Relaxed structures: Ca2Mg4AsBi3

In Ca2Mg4AsBi3, every As atom was replaced by P or Sb. Each began in the structure of Ca2Mg4AsBi3, and the atoms and the lattice relaxed within its symmetry.

Ca2Mg4SbBi3 (Cm), held on the lattice of Ca2Mg4AsBi3, relaxed in PBE (VASP):
{"group": "Cm", "cell": {"a": 17.193, "b": 4.686, "c": 8.116, "beta": 117.99}, "sites": [["Bi", "2a", 0.1177, 0, 0.7839], ["Bi", "2a", 0.3797, 0.5, 0.2132], ["Bi", "2a", 0.3821, 0, 0.7151], ["Ca", "2a", 0.0004, 0.5, 0.495], ["Ca", "2a", 0.0018, 0, 0.0071], ["Mg", "2a", 0.1844, 0.5, 0.0201], ["Mg", "2a", 0.1858, 0, 0.5166], ["Mg", "2a", 0.3125, 0, 0.9777], ["Mg", "2a", 0.3137, 0.5, 0.4821], ["Sb", "2a", 0.1219, 0.5, 0.2891]]}
